Relaxed structures: HgZn4SeTe4

Biaxial strain was applied to HgZn4SeTe4 in the (001) plane. Positive strain is tensile. Indices refer to the conventional cell of the ordered crystal (Cm). The atoms and the rest of the lattice relaxed, so that the only stress is the imposed one.

HgZn4SeTe4 (Cm), -0.75% biaxial strain in the (001) plane, relaxed in HSE06:
{"group": "Cm", "cell": {"a": 22.416, "b": 4.304, "c": 6.172, "beta": 105.6}, "sites": [["Hg", "2a", 0.4984, 0.5, 0.4875], ["Se", "2a", 0.2004, 0.5, 0.9456], ["Te", "2a", 0.0034, 0.5, 0.7818], ["Te", "2a", 0.1088, 0, 0.3543], ["Te", "2a", 0.2972, 0, 0.5432], ["Te", "2a", 0.3912, 0.5, 0.1317], ["Zn", "2a", 0.1096, 0.5, 0.1045], ["Zn", "2a", 0.2022, 0, 0.7264], ["Zn", "2a", 0.2909, 0.5, 0.2842], ["Zn", "2a", 0.3978, 0, 0.8908]]}

HgZn4SeTe4 (Cm), -0.75% biaxial strain in the (001) plane, relaxed in PBEsol:
{"group": "Cm", "cell": {"a": 22.151, "b": 4.254, "c": 6.097, "beta": 105.57}, "sites": [["Hg", "2a", 0.4983, 0.5, 0.4862], ["Se", "2a", 0.2004, 0.5, 0.9446], ["Te", "2a", 0.0036, 0.5, 0.7848], ["Te", "2a", 0.1095, 0, 0.3548], ["Te", "2a", 0.2973, 0, 0.5426], ["Te", "2a", 0.3904, 0.5, 0.1301], ["Zn", "2a", 0.11, 0.5, 0.1052], ["Zn", "2a", 0.2025, 0, 0.7276], ["Zn", "2a", 0.2905, 0.5, 0.284], ["Zn", "2a", 0.3976, 0, 0.8902]]}

HgZn4SeTe4 (Cm), -0.75% biaxial strain in the (001) plane, relaxed in r2SCAN:
{"group": "Cm", "cell": {"a": 22.338, "b": 4.284, "c": 6.144, "beta": 105.54}, "sites": [["Hg", "2a", 0.4981, 0.5, 0.4854], ["Se", "2a", 0.2004, 0.5, 0.9453], ["Te", "2a", 0.0036, 0.5, 0.7854], ["Te", "2a", 0.1096, 0, 0.3551], ["Te", "2a", 0.2973, 0, 0.5428], ["Te", "2a", 0.3903, 0.5, 0.1297], ["Zn", "2a", 0.11, 0.5, 0.1053], ["Zn", "2a", 0.2025, 0, 0.7272], ["Zn", "2a", 0.2905, 0.5, 0.2838], ["Zn", "2a", 0.3977, 0, 0.89]]}

HgZn4SeTe4 (Cm), +0.75% biaxial strain in the (001) plane, relaxed in HSE06:
{"group": "Cm", "cell": {"a": 22.723, "b": 4.369, "c": 6.076, "beta": 105.36}, "sites": [["Hg", "2a", 0.001, 0, 0.4915], ["Se", "2a", 0.2997, 0, 0.5444], ["Te", "2a", 0.1087, 0, 0.3495], ["Te", "2a", 0.203, 0.5, 0.9487], ["Te", "2a", 0.3916, 0.5, 0.1366], ["Te", "2a", 0.497, 0, 0.7763], ["Zn", "2a", 0.1022, 0.5, 0.096], ["Zn", "2a", 0.2088, 0, 0.7014], ["Zn", "2a", 0.2977, 0.5, 0.3211], ["Zn", "2a", 0.3901, 0, 0.8844]]}

HgZn4SeTe4 (Cm), +0.75% biaxial strain in the (001) plane, relaxed in PBEsol:
{"group": "Cm", "cell": {"a": 22.459, "b": 4.318, "c": 5.997, "beta": 105.35}, "sites": [["Hg", "2a", 0.4989, 0.5, 0.5095], ["Se", "2a", 0.2002, 0.5, 0.4566], ["Te", "2a", 0.0032, 0.5, 0.2208], ["Te", "2a", 0.109, 0, 0.8643], ["Te", "2a", 0.297, 0, 0.0519], ["Te", "2a", 0.3906, 0.5, 0.6505], ["Zn", "2a", 0.1102, 0.5, 0.1157], ["Zn", "2a", 0.2026, 0, 0.6784], ["Zn", "2a", 0.2908, 0.5, 0.298], ["Zn", "2a", 0.3976, 0, 0.9043]]}

HgZn4SeTe4 (Cm), +0.75% biaxial strain in the (001) plane, relaxed in r2SCAN:
{"group": "Cm", "cell": {"a": 22.653, "b": 4.349, "c": 6.045, "beta": 105.37}, "sites": [["Hg", "2a", 0.0013, 0, 0.4899], ["Se", "2a", 0.2998, 0, 0.5441], ["Te", "2a", 0.1095, 0, 0.3494], ["Te", "2a", 0.203, 0.5, 0.9482], ["Te", "2a", 0.3908, 0.5, 0.1356], ["Te", "2a", 0.4968, 0, 0.7797], ["Zn", "2a", 0.1024, 0.5, 0.0956], ["Zn", "2a", 0.2092, 0, 0.7019], ["Zn", "2a", 0.2974, 0.5, 0.3213], ["Zn", "2a", 0.3898, 0, 0.8843]]}

HgZn4SeTe4 (Cm), +1.5% biaxial strain in the (001) plane, relaxed in HSE06:
{"group": "Cm", "cell": {"a": 22.841, "b": 4.402, "c": 6.027, "beta": 104.89}, "sites": [["Hg", "2a", 0.4992, 0.5, 0.5079], ["Se", "2a", 0.2002, 0.5, 0.4558], ["Te", "2a", 0.0029, 0.5, 0.223], ["Te", "2a", 0.1082, 0, 0.8635], ["Te", "2a", 0.2968, 0, 0.0513], ["Te", "2a", 0.3914, 0.5, 0.6504], ["Zn", "2a", 0.11, 0.5, 0.116], ["Zn", "2a", 0.2023, 0, 0.6795], ["Zn", "2a", 0.2913, 0.5, 0.299], ["Zn", "2a", 0.3978, 0, 0.9036]]}

HgZn4SeTe4 (Cm), +1.5% biaxial strain in the (001) plane, relaxed in PBEsol:
{"group": "Cm", "cell": {"a": 22.577, "b": 4.35, "c": 5.946, "beta": 104.89}, "sites": [["Hg", "2a", 0.4991, 0.5, 0.5089], ["Se", "2a", 0.2001, 0.5, 0.4569], ["Te", "2a", 0.003, 0.5, 0.2199], ["Te", "2a", 0.1087, 0, 0.8644], ["Te", "2a", 0.2968, 0, 0.052], ["Te", "2a", 0.3906, 0.5, 0.6503], ["Zn", "2a", 0.1103, 0.5, 0.1162], ["Zn", "2a", 0.2026, 0, 0.679], ["Zn", "2a", 0.2909, 0.5, 0.2985], ["Zn", "2a", 0.3976, 0, 0.9039]]}

HgZn4SeTe4 (Cm), +1.5% biaxial strain in the (001) plane, relaxed in r2SCAN:
{"group": "Cm", "cell": {"a": 22.772, "b": 4.382, "c": 5.995, "beta": 104.91}, "sites": [["Hg", "2a", 0.001, 0, 0.4905], ["Se", "2a", 0.2998, 0, 0.5438], ["Te", "2a", 0.1095, 0, 0.3496], ["Te", "2a", 0.2031, 0.5, 0.9482], ["Te", "2a", 0.391, 0.5, 0.1354], ["Te", "2a", 0.497, 0, 0.7805], ["Zn", "2a", 0.1024, 0.5, 0.0961], ["Zn", "2a", 0.2091, 0, 0.7014], ["Zn", "2a", 0.2974, 0.5, 0.3207], ["Zn", "2a", 0.3897, 0, 0.8838]]}

HgZn4SeTe4 (Cm), +1.5% biaxial strain in the (001) plane, other dimensions held, relaxed in HSE06:
{"group": "Cm", "cell": {"a": 22.854, "b": 4.402, "c": 6.131, "beta": 105.22}, "sites": [["Hg", "2a", 0.4992, 0.5, 0.5073], ["Se", "2a", 0.2002, 0.5, 0.4551], ["Te", "2a", 0.0028, 0.5, 0.224], ["Te", "2a", 0.1081, 0, 0.8635], ["Te", "2a", 0.2969, 0, 0.0513], ["Te", "2a", 0.3916, 0.5, 0.6507], ["Zn", "2a", 0.1099, 0.5, 0.1158], ["Zn", "2a", 0.2022, 0, 0.68], ["Zn", "2a", 0.2914, 0.5, 0.2992], ["Zn", "2a", 0.3977, 0, 0.9033]]}

HgZn4SeTe4 (Cm), +1.5% biaxial strain in the (001) plane, other dimensions held, relaxed in PBEsol:
{"group": "Cm", "cell": {"a": 22.589, "b": 4.35, "c": 6.054, "beta": 105.23}, "sites": [["Hg", "2a", 0.4991, 0.5, 0.5083], ["Se", "2a", 0.2002, 0.5, 0.4561], ["Te", "2a", 0.003, 0.5, 0.2211], ["Te", "2a", 0.1087, 0, 0.8645], ["Te", "2a", 0.2969, 0, 0.0519], ["Te", "2a", 0.3908, 0.5, 0.6506], ["Zn", "2a", 0.1102, 0.5, 0.1159], ["Zn", "2a", 0.2025, 0, 0.6795], ["Zn", "2a", 0.291, 0.5, 0.2986], ["Zn", "2a", 0.3976, 0, 0.9035]]}

HgZn4SeTe4 (Cm), +1.5% biaxial strain in the (001) plane, other dimensions held, relaxed in r2SCAN:
{"group": "Cm", "cell": {"a": 22.785, "b": 4.382, "c": 6.101, "beta": 105.24}, "sites": [["Hg", "2a", 0.001, 0, 0.4913], ["Se", "2a", 0.2998, 0, 0.5445], ["Te", "2a", 0.1093, 0, 0.3493], ["Te", "2a", 0.2031, 0.5, 0.9482], ["Te", "2a", 0.3911, 0.5, 0.1354], ["Te", "2a", 0.497, 0, 0.7795], ["Zn", "2a", 0.1025, 0.5, 0.0964], ["Zn", "2a", 0.209, 0, 0.7012], ["Zn", "2a", 0.2975, 0.5, 0.3201], ["Zn", "2a", 0.3898, 0, 0.8841]]}
